Relaxed structures: TaNb3

Films of TaNb3 with (110) faces were cut to different thicknesses. Each has the bulk's composition, and bare surfaces. The in-plane lattice was held at the bulk's, and all atoms relaxed.

The (110) surface of TaNb3 (Fm-3m), 11.6 Å film, relaxed in PBEsol (VASP):
20
Lattice="6.5469 0 0 0 4.6294 0 0 0 22.2571" pbc="T T F"
Ta 1.637 0 6.608
Nb 4.91 0 6.604
Nb 0.003 2.315 6.586
Nb 3.27 2.315 6.586
Nb -0.001 0 8.814
Nb 3.274 0 8.814
Nb 1.637 2.315 8.81
Ta 4.91 2.315 8.809
Ta 1.637 0 11.129
Nb 4.91 0 11.129
Nb 0.004 2.315 11.129
Nb 3.27 2.315 11.129
Nb -0.001 0 13.443
Nb 3.274 0 13.443
Nb 1.637 2.315 13.447
Ta 4.91 2.315 13.448
Ta 1.637 0 15.649
Nb 4.91 0 15.653
Nb 0.003 2.315 15.671
Nb 3.27 2.315 15.671
